Computed properties of Ta2ZrPtSe8 (C2)

Ta2ZrPtSe8 was modelled from TaPtSe4 (C2/c; itself made from PtSe2 by substitution) by replacing 50% of the Pt by Zr in an ordered pattern.

How was it computed?
The geometry is from PBE+D3(BJ) (VASP, 450 eV cutoff) under symmetry constraints.

Computing times, on virtual CPUs of a shared server
Method | k-points | One run
PBE+D3(BJ) (VASP) | 5×5×5 | 3.4 min on 2 CPUs
r2SCAN (VASP) | 5×5×5 | 5.3 min on 4 CPUs
One run is the wall time to compute the 12-atom cell from scratch, at fixed geometry with those k-points, plus any analysis of its bands, orbitals and charges, which differs between methods.

A machine-learned potential finds that this structure, once disturbed, distorts and gains at least 15 meV per atom. The density of states is a broadened average over interpolated bands, and can be 20% or more from the value at the Fermi level itself.

Where are the atoms?
Monoclinic, C2 (No. 5), with a = 11.976 Å, b = 7.109 Å, c = 6.145 Å, β = 90.1°
Se 4c (0.1378, 0.882, 0.330), 4c (0.1398, 0.128, 0.825), 4c (0.1351, 0.365, 0.328), 4c (0.3745, 0.124, 0.142)
Ta 2b (0, 0.113, 1/2), 2a (0, 0.909, 0)
Zr 2b (0, 0.622, 1/2)
Pt 2a (0, 0.359, 0)

What does the calculation predict?
Formation energy (eV/atom): PBE+D3(BJ) gives −0.732
Volume per atom (Å³): PBE+D3(BJ) gives 21.80
Density of states within 0.4 eV of E_F (states/eV per atom): PBE+D3(BJ) gives 0.51

It has no band gap in PBE+D3(BJ), and the states at the Fermi level are mainly Ta d and Se p.